GaNbO4 (P2/c)

This crystal was derived from InNbO4 (P2/c) by replacing In by Ga.

Structure relaxed by r2SCAN in the program VASP. Also run on that structure: the hybrid HSE06 (VASP). Relaxed separately: PBEsol (VASP) and the machine-learned potential SevenNet-0.

Computing times, on virtual CPUs of a shared Intel Xeon server
Method | k-points | One run
r2SCAN (VASP) | 5×4×5 | 5.5 min on 1 CPU
PBEsol (VASP) | 5×4×5 | 2.7 min on 1 CPU
LAK (VASP) | 5×4×5 | 6.9 min on 1 CPU
OFR2 (VASP) | 5×4×5 | 1.6 min on 2 CPUs
HSE06 (VASP) | 3×2×3 | 4.1 min on 8 CPUs
SevenNet-0 | n/a | under 1 s on 1 CPU
One run is the wall time to compute the 12-atom cell from scratch, at fixed geometry with those k-points, plus any analysis of its bands, orbitals and charges, which differs between methods.

data_GaNbO4
_symmetry_space_group_name_H-M 'P2/c'
_symmetry_Int_Tables_number 13
_cell_length_a 4.617
_cell_length_b 5.581
_cell_length_c 4.957
_cell_angle_alpha 90
_cell_angle_beta 90.86
_cell_angle_gamma 90
loop_
_atom_site_label
_atom_site_fract_x
_atom_site_fract_y
_atom_site_fract_z
O1 0.229 0.1136 0.4216
O2 0.2722 0.6136 0.4207
Nb1 0.5 0.3155 0.25
Ga1 0 0.1655 0.75

Nb has 6 O at 1.89 to 2.15 Å; Ga has 6 O at 1.94 to 2.06 Å.

Property | Method and value
Band gap (eV) | r2SCAN gives 3.57, HSE06 gives 4.67, PBEsol gives 3.09
Formation energy (eV/atom) | r2SCAN gives −2.614, PBEsol gives −2.441, SevenNet-0 gives −2.279
Volume per atom (Å³) | r2SCAN gives 10.64, PBEsol gives 10.60, SevenNet-0 gives 11.04
Mean static permittivity | PBEsol gives 26.1
Bulk modulus (GPa) | r2SCAN gives 216, PBEsol gives 204, SevenNet-0 gives 177
Harmonic-mean electron mass (m_e) | r2SCAN gives 1.076, PBEsol gives 1.050
Mean electronic permittivity | PBEsol gives 5.49
Shear modulus (GPa) | r2SCAN gives 84, PBEsol gives 79, SevenNet-0 gives 64

In r2SCAN the gap is indirect; the valence edge is mainly O p; the conduction edge is mainly Nb d.

A sample of this composition has been made, with a cell that fits C2/m (Morosin et al., 1965).

At 0 K, PBEsol finds no imaginary vibration at the zone centre.